Crystal record: Ba4Ag3AuAs2P2 (Imm2)

This crystal was modelled from Ba2Ag2AsSb (P-6m2) by replacing Sb by P, then replacing 25% of the Ag by Au in an ordered pattern.

Our DFT code relaxed the cell in r2SCAN, with our DFT code's soft PAW datasets, plane waves to 500 eV, Gaussian smearing of 0.1 eV. That geometry also served for the hybrid HSE06 (our DFT code). A copy was also relaxed with PBEsol (our DFT code) and the machine-learned potential PET-OMat-S.

Computing times, on virtual CPUs of a shared Intel Xeon server
Method | k-points | One run
r2SCAN (our DFT code) | 7×7×7 | 3.7 min on 8 CPUs
r2SCAN (VASP) | 7×7×7 | not given
PBEsol (our DFT code) | 7×7×7 | 2.7 min on 4 CPUs
HISS (our DFT code) | 4×4×4 | 4.5 min on 4 CPUs
HSE06 (our DFT code) | 7×7×7 | 4 min on 16 CPUs
PET-OMat-S | n/a | under 1 s on 1 CPU
One run is the wall time to compute the 12-atom cell from scratch, at fixed geometry with those k-points, plus any analysis of its bands, orbitals and charges, which differs between methods.

The formation energy's elemental references include orthorhombic P. The density of states is a broadened average over interpolated bands, and can be 20% or more from the value at the Fermi level itself.

The crystal is orthorhombic, Imm2 (No. 44), with a = 4.554 Å, b = 18.006 Å, c = 7.883 Å. Its sites are As 2b (0, 1/2, 0.333), 2a (0, 0, 0.333); Au 2a (0, 0, 0.667); Ag 2b (1/2, 0, 0.168), 4d (0, 0.2493, 0.333); P 4d (0, 0.2514, 0.666); Ba 4d (0, 0.1272, 0.998), 4d (0, 0.3740, 0.002).

Property | Method and value
Band gap (eV) | r2SCAN gives 0.06, HSE06 gives 0.39, PBEsol gives 0.00
Formation energy (eV/atom) | r2SCAN gives −0.950, PBEsol gives −0.826, PET-OMat-S gives −0.793
Volume per atom (Å³) | r2SCAN gives 26.94, PBEsol gives 25.83, PET-OMat-S gives 27.58
Bulk modulus (GPa) | PET-OMat-S gives 49
Density of states within 0.4 eV of E_F (states/eV per atom) | PBEsol gives 0.15

The r2SCAN gap is so narrow that the bands may be crossed or inverted. The hybrid HISS in our DFT code disagrees on the band gap, giving 0.69 eV.

At 0 K, PET-OMat-S finds no imaginary vibration in a supercell of 48 atoms.